Orthorhombic CuAg5GaSn from first principles

CuAg5GaSn was modelled from Cu6GaSn (P-6m2; itself made from Cu3Sn by substitution) by replacing 83.3% of the Cu by Ag in an ordered pattern.

How was it computed?
The geometry is from r2SCAN (our DFT code, 500 eV cutoff) under symmetry constraints. Values from PBEsol (our DFT code) and the machine-learned potential PET-OMat-S follow a separate relaxation.

Computing times, on virtual CPUs of a shared Intel Xeon (Granite Rapids) server
Method | k-points | One run
r2SCAN (our DFT code) | 9×9×10 | 2.6 min on 6 CPUs
r2SCAN (VASP) | 9×9×10 | not given
PBEsol (our DFT code) | 9×9×10 | 4.3 min on 2 CPUs
PET-OMat-S | n/a | under 1 s on 1 CPU
One run is the wall time to compute the 8-atom cell from scratch, at fixed geometry with those k-points, plus any analysis of its bands, orbitals and charges, which differs between methods.

The density of states is a broadened average over interpolated bands, and can be 20% or more from the value at the Fermi level itself.

Where are the atoms?
data_CuAg5GaSn
_symmetry_space_group_name_H-M 'Amm2'
_symmetry_Int_Tables_number 38
_cell_length_a 4.611
_cell_length_b 5.828
_cell_length_c 10.227
_cell_angle_alpha 90
_cell_angle_beta 90
_cell_angle_gamma 90
loop_
_atom_site_label
_atom_site_fract_x
_atom_site_fract_y
_atom_site_fract_z
Ag1 0.5 0.2455 0.4114
Ag2 0 0.2474 0.2489
Ag3 0 0 0.5043
Cu1 0.5 0 0.1684
Ga1 0.5 0 0.6663
Sn1 0 0 0.0072

What does the calculation predict?
Formation energy (eV/atom): r2SCAN gives 0.063, PBEsol gives 0.001, PET-OMat-S gives 0.023
Volume per atom (Å³): r2SCAN gives 17.18, PBEsol gives 16.65, PET-OMat-S gives 17.75
Bulk modulus (GPa): PET-OMat-S gives 76
Density of states within 0.4 eV of E_F (states/eV per atom): r2SCAN gives 0.29, PBEsol gives 0.30

It has no band gap in r2SCAN.

What is known of its stability?
At 0 K, PET-OMat-S finds no imaginary vibration in a supercell of 64 atoms. In r2SCAN it is unstable against its elements.